Relaxed structures: Sc4Pd3Zn

One point defect at a time was put into Sc4Pd3Zn: Sc vacancy (next to 8 Pd and 6 Sc); Pd vacancy (next to 5 Pd, 8 Sc and 1 Zn). The perfect cell has 32 atoms. Its lattice was held, and the atoms relaxed.

Sc4Pd3Zn (P4/mmm), relaxed in r2SCAN (VASP):
{"group": "P4/mmm", "cell": {"a": 3.34, "c": 12.952}, "sites": [["Pd", "1c", 0.5, 0.5, 0], ["Pd", "2h", 0.5, 0.5, 0.2484], ["Sc", "2g", 0, 0, 0.1241], ["Sc", "2g", 0, 0, 0.3719], ["Zn", "1d", 0.5, 0.5, 0.5]]}

Sc4Pd3Zn (P4/mmm), relaxed in PBEsol (VASP):
{"group": "P4/mmm", "cell": {"a": 3.313, "c": 12.804}, "sites": [["Pd", "1c", 0.5, 0.5, 0], ["Pd", "2h", 0.5, 0.5, 0.2479], ["Sc", "2g", 0, 0, 0.1242], ["Sc", "2g", 0, 0, 0.3721], ["Zn", "1d", 0.5, 0.5, 0.5]]}

Sc4Pd3Zn (P4/mmm), relaxed in SG4 (VASP):
{"group": "P4/mmm", "cell": {"a": 3.317, "c": 12.831}, "sites": [["Pd", "1c", 0.5, 0.5, 0], ["Pd", "2h", 0.5, 0.5, 0.2477], ["Sc", "2g", 0, 0, 0.1241], ["Sc", "2g", 0, 0, 0.372], ["Zn", "1d", 0.5, 0.5, 0.5]]}

A neutral Sc vacancy (next to 8 Pd and 6 Sc) in Sc4Pd3Zn (P4/mmm), 32-atom cell, relaxed in r2SCAN (VASP):
{"group": "I4mm", "cell": {"a": 6.681, "c": 25.905}, "sites": [["Pd", "8c", 0.2365, 0.2365, 0.6253], ["Pd", "8c", 0.2416, 0.2416, 0.4999], ["Pd", "8c", 0.2421, 0.2421, 0.8768], ["Sc", "2a", 0, 0, 0.1708], ["Sc", "2a", 0, 0, 0.3167], ["Sc", "2a", 0, 0, 0.4381], ["Sc", "2a", 0, 0, 0.5616], ["Sc", "2a", 0, 0, 0.6881], ["Sc", "2a", 0, 0, 0.8134], ["Sc", "2a", 0, 0, 0.9477], ["Sc", "4b", 0, 0.5, 0.0622], ["Sc", "4b", 0, 0.5, 0.1859], ["Sc", "4b", 0, 0.5, 0.3145], ["Sc", "4b", 0, 0.5, 0.4383], ["Zn", "8c", 0.2346, 0.2346, 0.2479]]}

A neutral Sc vacancy (next to 8 Pd and 6 Sc) in Sc4Pd3Zn (P4/mmm), 32-atom cell, relaxed in PBEsol (VASP):
{"group": "I4mm", "cell": {"a": 6.625, "c": 25.607}, "sites": [["Pd", "8c", 0.2368, 0.2368, 0.625], ["Pd", "8c", 0.2414, 0.2414, 0.8769], ["Pd", "8c", 0.2415, 0.2415, 0.5], ["Sc", "2a", 0, 0, 0.1707], ["Sc", "2a", 0, 0, 0.3165], ["Sc", "2a", 0, 0, 0.4377], ["Sc", "2a", 0, 0, 0.5617], ["Sc", "2a", 0, 0, 0.6882], ["Sc", "2a", 0, 0, 0.8132], ["Sc", "2a", 0, 0, 0.9482], ["Sc", "4b", 0, 0.5, 0.0623], ["Sc", "4b", 0, 0.5, 0.1859], ["Sc", "4b", 0, 0.5, 0.3144], ["Sc", "4b", 0, 0.5, 0.4383], ["Zn", "8c", 0.235, 0.235, 0.248]]}

A neutral Sc vacancy (next to 8 Pd and 6 Sc) in Sc4Pd3Zn (P4/mmm), 32-atom cell, relaxed in SG4 (VASP):
{"group": "I4mm", "cell": {"a": 6.633, "c": 25.661}, "sites": [["Pd", "8c", 0.2373, 0.2373, 0.6247], ["Pd", "8c", 0.2418, 0.2418, 0.8771], ["Pd", "8c", 0.2427, 0.2427, 0.5002], ["Sc", "2a", 0, 0, 0.1709], ["Sc", "2a", 0, 0, 0.3167], ["Sc", "2a", 0, 0, 0.4381], ["Sc", "2a", 0, 0, 0.5616], ["Sc", "2a", 0, 0, 0.6879], ["Sc", "2a", 0, 0, 0.8132], ["Sc", "2a", 0, 0, 0.9475], ["Sc", "4b", 0, 0.5, 0.0623], ["Sc", "4b", 0, 0.5, 0.1858], ["Sc", "4b", 0, 0.5, 0.3145], ["Sc", "4b", 0, 0.5, 0.4384], ["Zn", "8c", 0.2352, 0.2352, 0.2479]]}

A neutral Pd vacancy (next to 5 Pd, 8 Sc and 1 Zn) in Sc4Pd3Zn (P4/mmm), 32-atom cell, relaxed in r2SCAN (VASP):
{"group": "I4mm", "cell": {"a": 6.681, "c": 25.905}, "sites": [["Pd", "2a", 0, 0, 0.1256], ["Pd", "2a", 0, 0, 0.2476], ["Pd", "2a", 0, 0, 0.6238], ["Pd", "2a", 0, 0, 0.7528], ["Pd", "2a", 0, 0, 0.8754], ["Pd", "4b", 0, 0.5, 0.1265], ["Pd", "4b", 0, 0.5, 0.2503], ["Pd", "4b", 0, 0.5, 0.3737], ["Sc", "8c", 0.2463, 0.2463, 0.4351], ["Sc", "8c", 0.2465, 0.2465, 0.3128], ["Sc", "8c", 0.2487, 0.2487, 0.0642], ["Sc", "8c", 0.2491, 0.2491, 0.6884], ["Zn", "2a", 0, 0, 0.4997], ["Zn", "2a", 0, 0, 0.9985], ["Zn", "4b", 0, 0.5, 0.4999]]}

A neutral Pd vacancy (next to 5 Pd, 8 Sc and 1 Zn) in Sc4Pd3Zn (P4/mmm), 32-atom cell, relaxed in PBEsol (VASP):
{"group": "I4mm", "cell": {"a": 6.625, "c": 25.607}, "sites": [["Pd", "2a", 0, 0, 0.1257], ["Pd", "2a", 0, 0, 0.2472], ["Pd", "2a", 0, 0, 0.6239], ["Pd", "2a", 0, 0, 0.7528], ["Pd", "2a", 0, 0, 0.875], ["Pd", "4b", 0, 0.5, 0.1266], ["Pd", "4b", 0, 0.5, 0.2506], ["Pd", "4b", 0, 0.5, 0.3738], ["Sc", "8c", 0.2463, 0.2463, 0.4352], ["Sc", "8c", 0.2464, 0.2464, 0.3128], ["Sc", "8c", 0.2486, 0.2486, 0.064], ["Sc", "8c", 0.249, 0.249, 0.6883], ["Zn", "2a", 0, 0, 0.5001], ["Zn", "2a", 0, 0, 0.9983], ["Zn", "4b", 0, 0.5, 0.4997]]}

A neutral Pd vacancy (next to 5 Pd, 8 Sc and 1 Zn) in Sc4Pd3Zn (P4/mmm), 32-atom cell, relaxed in SG4 (VASP):
{"group": "I4mm", "cell": {"a": 6.633, "c": 25.661}, "sites": [["Pd", "2a", 0, 0, 0.1259], ["Pd", "2a", 0, 0, 0.2468], ["Pd", "2a", 0, 0, 0.6239], ["Pd", "2a", 0, 0, 0.7527], ["Pd", "2a", 0, 0, 0.8748], ["Pd", "4b", 0, 0.5, 0.1267], ["Pd", "4b", 0, 0.5, 0.2507], ["Pd", "4b", 0, 0.5, 0.3737], ["Sc", "8c", 0.2462, 0.2462, 0.4351], ["Sc", "8c", 0.2462, 0.2462, 0.3128], ["Sc", "8c", 0.2484, 0.2484, 0.0641], ["Sc", "8c", 0.249, 0.249, 0.6883], ["Zn", "2a", 0, 0, 0.5006], ["Zn", "2a", 0, 0, 0.9982], ["Zn", "4b", 0, 0.5, 0.4996]]}
